Relaxed structures: Sn3GeO8

One point defect at a time was put into Sn3GeO8: O vacancy (site 1 of 3); Sn vacancy (site 1 of 2). The perfect cell has 24 atoms. Its lattice was held, and the atoms relaxed.

Sn3GeO8 (Cmmm), relaxed in PBE (VASP):
{"group": "Cmmm", "cell": {"a": 6.695, "b": 6.724, "c": 6.329}, "sites": [["Ge", "2a", 0, 0, 0], ["O", "4g", 0.2075, 0.5, 0], ["O", "4h", 0.1923, 0.5, 0.5], ["O", "8n", 0, 0.1872, 0.2339], ["Sn", "2d", 0, 0, 0.5], ["Sn", "4l", 0, 0.5, 0.2434]]}

A neutral O vacancy (site 1 of 3) in Sn3GeO8 (Cmmm), 24-atom cell, relaxed in PBE (VASP):
23
Lattice="0 -6.6948 0 -6.7242 0 0 3.3621 3.3474 -6.3285" pbc="T T T"
O 0.072 -1.917 -6.283
O 3.29 -1.368 -6.3
O 3.29 1.368 -6.3
O 0.072 1.917 -6.283
O -2.128 -3.347 -4.87
O -1.216 0 -4.897
O 2.071 -3.347 -4.85
Sn -0.038 -3.347 -4.749
Sn -3.332 0 -4.738
Sn 0.378 0 -3.269
Sn -3.394 -3.347 -3.212
O -0.089 -4.637 -3.147
O -0.089 -2.057 -3.147
O -3.319 -1.3 -3.122
O -3.319 1.3 -3.122
O -4.748 -3.347 -1.564
O -2.225 -3.347 -1.461
Sn -0.139 -3.347 -1.536
Sn -3.214 0 -1.499
O -1.138 0 -1.526
O -5.342 0 -1.376
Ge -3.61 -3.347 -0.139
Ge 0.01 0 -0.034

A neutral Sn vacancy (site 1 of 2) in Sn3GeO8 (Cmmm), 24-atom cell, spin-polarized, relaxed in PBE (VASP):
23
Lattice="0 -6.6948 0 -6.7242 0 0 3.3621 3.3474 -6.3285" pbc="T T T"
Ge -3.362 -3.347 -6.326
O -2.089 -3.347 -4.871
O 2.089 -3.347 -4.871
O -1.162 0 -4.893
O 1.162 0 -4.893
Sn 0 -3.347 -4.768
Sn -3.362 -3.347 -3.196
O 0 -4.628 -3.127
O 0 -2.067 -3.127
O -3.362 -1.344 -3.125
Sn 0 0 -3.14
O -3.362 1.344 -3.125
Sn -3.362 0 -1.623
O -4.637 -3.347 -1.454
O -2.087 -3.347 -1.454
O -5.455 0 -1.489
O -1.27 0 -1.489
Sn 0 -3.347 -1.423
Ge -3.362 -3.347 -0.061
O -3.362 -5.317 -0.014
O 0 -4.832 -0.008
O 0 -1.863 -0.008
O -3.362 -1.378 -0.014
